Relaxed structures: Li8SrCaB4O12

Shear strain was applied to Li8SrCaB4O12 between [001] and [010]. The strain is the decrease of the right angle between them, in hundredths of a radian. Indices refer to the conventional cell of the ordered crystal (P2/m). Only the atoms relaxed in the strained cells.

Li8SrCaB4O12 (P2/m), +1.5% shear strain between [001] and [010], relaxed in PBE (VASP):
{"group": "P-1", "cell": {"a": 3.551, "b": 8.386, "c": 9.254, "alpha": 88.72, "beta": 89.14, "gamma": 89.98}, "sites": [["B", "2i", 0.0005, 0.7736, 0.7174], ["B", "2i", 0.4999, 0.2624, 0.7854], ["Ca", "1a", 0, 0, 0], ["Li", "2i", 0.0004, 0.4856, 0.1891], ["Li", "2i", 0.0022, 0.1631, 0.5438], ["Li", "2i", 0.4992, 0.6901, 0.9636], ["Li", "2i", 0.4999, 0.9905, 0.3002], ["O", "2i", 0.0018, 0.9269, 0.6572], ["O", "2i", 0.0036, 0.7458, 0.8673], ["O", "2i", 0.0044, 0.3565, 0.3726], ["O", "2i", 0.4967, 0.8688, 0.1174], ["O", "2i", 0.4981, 0.232, 0.6382], ["O", "2i", 0.4985, 0.4153, 0.8398], ["Sr", "1h", 0.5, 0.5, 0.5]]}

Li8SrCaB4O12 (P2/m), +3% shear strain between [001] and [010], relaxed in PBE (VASP):
{"group": "P-1", "cell": {"a": 3.551, "b": 8.386, "c": 9.255, "alpha": 88.72, "beta": 88.28, "gamma": 89.96}, "sites": [["B", "2i", 0.001, 0.7737, 0.7173], ["B", "2i", 0.4999, 0.2625, 0.7855], ["Ca", "1a", 0, 0, 0], ["Li", "2i", 0.0007, 0.4855, 0.189], ["Li", "2i", 0.0042, 0.163, 0.5439], ["Li", "2i", 0.4983, 0.6901, 0.9634], ["Li", "2i", 0.4998, 0.9904, 0.3002], ["O", "2i", 0.0033, 0.927, 0.657], ["O", "2i", 0.0069, 0.746, 0.8671], ["O", "2i", 0.0085, 0.3565, 0.3725], ["O", "2i", 0.4935, 0.8687, 0.1174], ["O", "2i", 0.4966, 0.2322, 0.6383], ["O", "2i", 0.4971, 0.4154, 0.84], ["Sr", "1h", 0.5, 0.5, 0.5]]}

Li8SrCaB4O12 (P2/m), +4.5% shear strain between [001] and [010], relaxed in PBE (VASP):
{"group": "P-1", "cell": {"a": 3.552, "b": 8.386, "c": 9.256, "alpha": 88.72, "beta": 87.42, "gamma": 89.94}, "sites": [["B", "2i", 0.0015, 0.7739, 0.717], ["B", "2i", 0.4999, 0.2627, 0.7857], ["Ca", "1a", 0, 0, 0], ["Li", "2i", 0.0011, 0.4853, 0.1889], ["Li", "2i", 0.0063, 0.1629, 0.544], ["Li", "2i", 0.4976, 0.6902, 0.9633], ["Li", "2i", 0.4998, 0.9903, 0.3002], ["O", "2i", 0.0051, 0.9272, 0.6566], ["O", "2i", 0.0104, 0.7463, 0.8668], ["O", "2i", 0.0128, 0.3563, 0.3725], ["O", "2i", 0.4901, 0.8686, 0.1173], ["O", "2i", 0.4948, 0.2324, 0.6386], ["O", "2i", 0.4955, 0.4156, 0.8404], ["Sr", "1h", 0.5, 0.5, 0.5]]}
